Relaxed structures: Sr2HfSnO6

Hydrostatic pressure was applied to Sr2HfSnO6. The atoms and the lattice relaxed at each pressure.

Sr2HfSnO6 (P4/mmm), at 2 GPa, relaxed in PBEsol (GPAW):
{"group": "P4/mmm", "cell": {"a": 4.08, "c": 8.099}, "sites": [["Hf", "1b", 0, 0, 0.5], ["O", "2e", 0, 0.5, 0.5], ["O", "2f", 0, 0.5, 0], ["O", "2g", 0, 0, 0.2476], ["Sn", "1a", 0, 0, 0], ["Sr", "2h", 0.5, 0.5, 0.2465]]}

Sr2HfSnO6 (P4/mmm), at 4 GPa, relaxed in PBEsol (GPAW):
{"group": "P4/mmm", "cell": {"a": 4.065, "c": 8.07}, "sites": [["Hf", "1b", 0, 0, 0.5], ["O", "2e", 0, 0.5, 0.5], ["O", "2f", 0, 0.5, 0], ["O", "2g", 0, 0, 0.2476], ["Sn", "1a", 0, 0, 0], ["Sr", "2h", 0.5, 0.5, 0.2466]]}

Sr2HfSnO6 (P4/mmm), at 6 GPa, relaxed in PBEsol (GPAW):
{"group": "P4/mmm", "cell": {"a": 4.051, "c": 8.042}, "sites": [["Hf", "1b", 0, 0, 0.5], ["O", "2e", 0, 0.5, 0.5], ["O", "2f", 0, 0.5, 0], ["O", "2g", 0, 0, 0.2475], ["Sn", "1a", 0, 0, 0], ["Sr", "2h", 0.5, 0.5, 0.2467]]}
